Relaxed structures: TaNbB2

A uniaxial stress strained TaNbB2 along [100]. Positive strain is tensile. Indices refer to the conventional cell of the ordered crystal (Amm2). The atoms and the rest of the lattice relaxed, so that the only stress is the imposed one.

TaNbB2 (Amm2), +1% uniaxial strain along [100], relaxed in PBEsol (Quantum ESPRESSO):
{"group": "Amm2", "cell": {"a": 3.18, "b": 3.259, "c": 8.653}, "sites": [["B", "2a", 0, 0, 0.5599], ["B", "2b", 0.5, 0, 0.44], ["Nb", "2b", 0.5, 0, 0.1456], ["Ta", "2a", 0, 0, 0.8545]]}

TaNbB2 (Amm2), +2% uniaxial strain along [100], relaxed in PBEsol (Quantum ESPRESSO):
{"group": "Amm2", "cell": {"a": 3.211, "b": 3.249, "c": 8.641}, "sites": [["B", "2a", 0, 0, 0.5603], ["B", "2b", 0.5, 0, 0.4396], ["Nb", "2b", 0.5, 0, 0.1455], ["Ta", "2a", 0, 0, 0.8545]]}

TaNbB2 (Amm2), +3% uniaxial strain along [100], relaxed in PBEsol (Quantum ESPRESSO):
{"group": "Amm2", "cell": {"a": 3.243, "b": 3.24, "c": 8.629}, "sites": [["B", "2a", 0, 0, 0.4392], ["B", "2b", 0.5, 0, 0.5609], ["Nb", "2b", 0.5, 0, 0.8545], ["Ta", "2a", 0, 0, 0.1454]]}

TaNbB2 (Amm2), +3% uniaxial strain along [100], other dimensions held, relaxed in PBEsol (Quantum ESPRESSO):
{"group": "Amm2", "cell": {"a": 3.243, "b": 3.269, "c": 8.665}, "sites": [["B", "2a", 0, 0, 0.5605], ["B", "2b", 0.5, 0, 0.4393], ["Nb", "2b", 0.5, 0, 0.1454], ["Ta", "2a", 0, 0, 0.8547]]}
